Relaxed structures: Nb3B4

Biaxial strain was applied to Nb3B4 in the (100) plane. Positive strain is tensile. The atoms and the rest of the lattice relaxed, so that the only stress is the imposed one.

Nb3B4 (Immm), relaxed in mBEEF (VASP):
{"group": "Immm", "cell": {"a": 3.121, "b": 3.296, "c": 13.993}, "sites": [["B", "4i", 0, 0, 0.4358], ["B", "4j", 0, 0.5, 0.1319], ["Nb", "2a", 0, 0, 0], ["Nb", "4j", 0, 0.5, 0.3147]]}

Nb3B4 (Immm), relaxed in optB88-vdW (CP2K):
{"group": "Immm", "cell": {"a": 3.148, "b": 3.322, "c": 14.123}, "sites": [["B", "4i", 0, 0, 0.4358], ["B", "4j", 0, 0.5, 0.1321], ["Nb", "2a", 0, 0, 0], ["Nb", "4j", 0, 0.5, 0.3148]]}

Nb3B4 (Immm), -0.8% biaxial strain in the (100) plane, relaxed in r2SCAN (our DFT code):
{"group": "Immm", "cell": {"a": 3.158, "b": 3.277, "c": 13.979}, "sites": [["B", "4i", 0, 0, 0.4359], ["B", "4j", 0, 0.5, 0.1326], ["Nb", "2a", 0, 0, 0], ["Nb", "4j", 0, 0.5, 0.3149]]}

Nb3B4 (Immm), -0.8% biaxial strain in the (100) plane, relaxed in PBEsol (our DFT code):
{"group": "Immm", "cell": {"a": 3.144, "b": 3.253, "c": 13.918}, "sites": [["B", "4i", 0, 0, 0.4357], ["B", "4j", 0, 0.5, 0.1328], ["Nb", "2a", 0, 0, 0], ["Nb", "4j", 0, 0.5, 0.3147]]}

Nb3B4 (Immm), -0.8% biaxial strain in the (100) plane, relaxed in r2SCAN+SOC (our DFT code):
{"group": "Immm", "cell": {"a": 3.158, "b": 3.277, "c": 13.98}, "sites": [["B", "4i", 0, 0, 0.4359], ["B", "4j", 0, 0.5, 0.1326], ["Nb", "2a", 0, 0, 0], ["Nb", "4j", 0, 0.5, 0.3149]]}

Nb3B4 (Immm), -1.6% biaxial strain in the (100) plane, relaxed in r2SCAN (our DFT code):
{"group": "Immm", "cell": {"a": 3.171, "b": 3.25, "c": 13.866}, "sites": [["B", "4i", 0, 0, 0.436], ["B", "4j", 0, 0.5, 0.1328], ["Nb", "2a", 0, 0, 0], ["Nb", "4j", 0, 0.5, 0.3148]]}

Nb3B4 (Immm), -1.6% biaxial strain in the (100) plane, relaxed in PBEsol (our DFT code):
{"group": "Immm", "cell": {"a": 3.158, "b": 3.227, "c": 13.805}, "sites": [["B", "4i", 0, 0, 0.4358], ["B", "4j", 0, 0.5, 0.133], ["Nb", "2a", 0, 0, 0], ["Nb", "4j", 0, 0.5, 0.3145]]}

Nb3B4 (Immm), -1.6% biaxial strain in the (100) plane, relaxed in r2SCAN+SOC (our DFT code):
{"group": "Immm", "cell": {"a": 3.171, "b": 3.25, "c": 13.868}, "sites": [["B", "4i", 0, 0, 0.436], ["B", "4j", 0, 0.5, 0.1328], ["Nb", "2a", 0, 0, 0], ["Nb", "4j", 0, 0.5, 0.3148]]}

Nb3B4 (Immm), -2.4% biaxial strain in the (100) plane, relaxed in r2SCAN (our DFT code):
{"group": "Immm", "cell": {"a": 3.184, "b": 3.224, "c": 13.753}, "sites": [["B", "4i", 0, 0, 0.436], ["B", "4j", 0, 0.5, 0.133], ["Nb", "2a", 0, 0, 0], ["Nb", "4j", 0, 0.5, 0.3146]]}

Nb3B4 (Immm), -2.4% biaxial strain in the (100) plane, relaxed in PBEsol (our DFT code):
{"group": "Immm", "cell": {"a": 3.172, "b": 3.201, "c": 13.693}, "sites": [["B", "4i", 0, 0, 0.4359], ["B", "4j", 0, 0.5, 0.1332], ["Nb", "2a", 0, 0, 0], ["Nb", "4j", 0, 0.5, 0.3144]]}

Nb3B4 (Immm), -2.4% biaxial strain in the (100) plane, relaxed in LDA (VASP):
{"group": "Immm", "cell": {"a": 3.155, "b": 3.186, "c": 13.625}, "sites": [["B", "4i", 0, 0, 0.4359], ["B", "4j", 0, 0.5, 0.1329], ["Nb", "2a", 0, 0, 0], ["Nb", "4j", 0, 0.5, 0.3143]]}

Nb3B4 (Immm), -2.4% biaxial strain in the (100) plane, relaxed in r2SCAN+SOC (our DFT code):
{"group": "Immm", "cell": {"a": 3.184, "b": 3.224, "c": 13.755}, "sites": [["B", "4i", 0, 0, 0.436], ["B", "4j", 0, 0.5, 0.133], ["Nb", "2a", 0, 0, 0], ["Nb", "4j", 0, 0.5, 0.3146]]}

Nb3B4 (Immm), -2.4% biaxial strain in the (100) plane, relaxed in mBEEF (VASP):
{"group": "Immm", "cell": {"a": 3.159, "b": 3.217, "c": 13.657}, "sites": [["B", "4i", 0, 0, 0.436], ["B", "4j", 0, 0.5, 0.1328], ["Nb", "2a", 0, 0, 0], ["Nb", "4j", 0, 0.5, 0.3143]]}

Nb3B4 (Immm), -2.4% biaxial strain in the (100) plane, relaxed in HSE06 (our DFT code):
{"group": "Immm", "cell": {"a": 3.176, "b": 3.206, "c": 13.694}, "sites": [["B", "4i", 0, 0, 0.4359], ["B", "4j", 0, 0.5, 0.1334], ["Nb", "2a", 0, 0, 0], ["Nb", "4j", 0, 0.5, 0.3146]]}

Nb3B4 (Immm), -2.4% biaxial strain in the (100) plane, relaxed in HISS (our DFT code):
{"group": "Immm", "cell": {"a": 3.165, "b": 3.2, "c": 13.644}, "sites": [["B", "4i", 0, 0, 0.436], ["B", "4j", 0, 0.5, 0.1334], ["Nb", "2a", 0, 0, 0], ["Nb", "4j", 0, 0.5, 0.3147]]}

Nb3B4 (Immm), -2.4% biaxial strain in the (100) plane, relaxed in optB88-vdW (CP2K):
{"group": "Immm", "cell": {"a": 3.19, "b": 3.243, "c": 13.784}, "sites": [["B", "4i", 0, 0, 0.4362], ["B", "4j", 0, 0.5, 0.133], ["Nb", "2a", 0, 0, 0], ["Nb", "4j", 0, 0.5, 0.3144]]}

Nb3B4 (Immm), -2.4% biaxial strain in the (100) plane, other dimensions held, relaxed in r2SCAN (our DFT code):
{"group": "Immm", "cell": {"a": 3.145, "b": 3.224, "c": 13.753}, "sites": [["B", "4i", 0, 0, 0.4359], ["B", "4j", 0, 0.5, 0.1329], ["Nb", "2a", 0, 0, 0], ["Nb", "4j", 0, 0.5, 0.3146]]}

Nb3B4 (Immm), -2.4% biaxial strain in the (100) plane, other dimensions held, relaxed in PBEsol (our DFT code):
{"group": "Immm", "cell": {"a": 3.132, "b": 3.201, "c": 13.693}, "sites": [["B", "4i", 0, 0, 0.4358], ["B", "4j", 0, 0.5, 0.133], ["Nb", "2a", 0, 0, 0], ["Nb", "4j", 0, 0.5, 0.3144]]}

Nb3B4 (Immm), -2.4% biaxial strain in the (100) plane, other dimensions held, relaxed in r2SCAN+SOC (our DFT code):
{"group": "Immm", "cell": {"a": 3.145, "b": 3.224, "c": 13.755}, "sites": [["B", "4i", 0, 0, 0.4359], ["B", "4j", 0, 0.5, 0.1328], ["Nb", "2a", 0, 0, 0], ["Nb", "4j", 0, 0.5, 0.3146]]}
